Relaxed structures: BiOBr

One point defect at a time was put into BiOBr: O vacancy; Br vacancy; Bi vacancy. The perfect cell has 24 atoms. Its lattice was held, and the atoms relaxed.

BiOBr (P4/nmm), relaxed in r2SCAN+D3(BJ) (VASP):
{"group": "P4/nmm", "origin": 2, "cell": {"a": 3.923, "c": 8.166}, "sites": [["Bi", "2c", 0.25, 0.25, 0.1531], ["Br", "2c", 0.25, 0.25, 0.6574], ["O", "2a", 0.25, 0.75, 0]]}

A neutral O vacancy in BiOBr (P4/nmm), 24-atom cell, relaxed in r2SCAN+D3(BJ) (VASP):
23
Lattice="0 7.8458 0 -7.8458 0 0 3.9229 3.9229 8.1661" pbc="T T T"
O -5.842 1.942 0.046
O -0.002 3.881 0
Bi -1.709 7.868 1.124
Bi -1.992 3.946 1.235
Bi -5.908 3.935 1.25
Bi -5.664 7.843 1.329
Br -3.968 1.965 2.813
Br -0.038 1.979 2.793
Br -3.966 5.92 2.793
Br -0.026 5.94 2.793
Br 1.95 7.884 5.348
Br -2.024 3.942 5.368
Br 1.937 3.954 5.368
Br -2.004 7.881 5.367
Bi -3.927 9.579 6.832
Bi -0.03 5.908 6.926
Bi -0.019 9.823 6.91
Bi -3.952 5.625 7.036
O 1.974 9.758 8.114
O 1.852 5.987 8.163
O -0.054 7.893 8.163
O -2.005 9.844 8.163
O 0.034 11.764 8.161

A neutral O vacancy in BiOBr (P4/nmm), 24-atom cell, relaxed in rev-vdW-DF2 (VASP):
23
Lattice="0 7.8899 0 -7.8899 0 0 3.945 3.945 8.1783" pbc="T T T"
O -5.88 1.951 0.044
Bi -1.748 7.91 1.14
Bi -2 3.966 1.249
Bi -5.938 3.957 1.264
Bi -5.732 7.889 1.328
Br -3.98 1.979 2.824
Br -0.03 1.988 2.813
Br -3.978 5.948 2.804
Br -0.021 5.966 2.815
Br 1.959 7.918 5.349
Br -2.028 3.959 5.358
Br 1.95 3.968 5.36
Br -2.01 7.916 5.369
Bi -3.951 9.67 6.845
Bi -0.028 5.938 6.924
Bi -0.019 9.876 6.909
Bi -3.972 5.686 7.033
O 1.987 9.818 8.129
O 1.874 6.009 8.176
O -3.946 7.846 8.174
O -0.05 7.933 8.176
O -2.02 9.903 8.176
O 0.037 11.829 8.177

A neutral Br vacancy in BiOBr (P4/nmm), 24-atom cell, spin-polarized, relaxed in r2SCAN+D3(BJ) (VASP):
{"group": "I4mm", "cell": {"a": 7.846, "c": 16.332}, "sites": [["Bi", "2a", 0, 0, 0.0735], ["Bi", "2a", 0, 0, 0.5783], ["Bi", "4b", 0, 0.5, 0.0767], ["Bi", "8c", 0.2477, 0.2477, 0.4235], ["Br", "2a", 0, 0, 0.8296], ["Br", "4b", 0, 0.5, 0.3282], ["Br", "8c", 0.2458, 0.2458, 0.1724], ["O", "8d", 0, 0.2477, 0.5014], ["O", "8d", 0, 0.2523, 0.9979]]}

A neutral Br vacancy in BiOBr (P4/nmm), 24-atom cell, spin-polarized, relaxed in rev-vdW-DF2 (VASP):
{"group": "I4mm", "cell": {"a": 7.89, "c": 16.357}, "sites": [["Bi", "2a", 0, 0, 0.0754], ["Bi", "2a", 0, 0, 0.5781], ["Bi", "4b", 0, 0.5, 0.0772], ["Bi", "8c", 0.2495, 0.2495, 0.4235], ["Br", "2a", 0, 0, 0.8285], ["Br", "4b", 0, 0.5, 0.3275], ["Br", "8c", 0.2463, 0.2463, 0.1727], ["O", "8d", 0, 0.2478, 0.5006], ["O", "8d", 0, 0.2511, 0.9983]]}

A neutral Bi vacancy in BiOBr (P4/nmm), 24-atom cell, relaxed in r2SCAN+D3(BJ) (VASP):
{"group": "I4mm", "cell": {"a": 7.846, "c": 16.332}, "sites": [["Bi", "2a", 0, 0, 0.1703], ["Bi", "4b", 0, 0.5, 0.1745], ["Bi", "8c", 0.2463, 0.2463, 0.8218], ["Br", "2a", 0, 0, 0.4259], ["Br", "2a", 0, 0, 0.9173], ["Br", "4b", 0, 0.5, 0.4317], ["Br", "8c", 0.2454, 0.2454, 0.0764], ["O", "8d", 0, 0.2404, 0.2457], ["O", "8d", 0, 0.2784, 0.7564]]}

A neutral Bi vacancy in BiOBr (P4/nmm), 24-atom cell, relaxed in rev-vdW-DF2 (VASP):
{"group": "I4mm", "cell": {"a": 7.89, "c": 16.357}, "sites": [["Bi", "2a", 0, 0, 0.1688], ["Bi", "4b", 0, 0.5, 0.174], ["Bi", "8c", 0.2466, 0.2466, 0.8221], ["Br", "2a", 0, 0, 0.4265], ["Br", "2a", 0, 0, 0.9199], ["Br", "4b", 0, 0.5, 0.4329], ["Br", "8c", 0.2478, 0.2478, 0.0753], ["O", "8d", 0, 0.2415, 0.2459], ["O", "8d", 0, 0.2762, 0.7562]]}
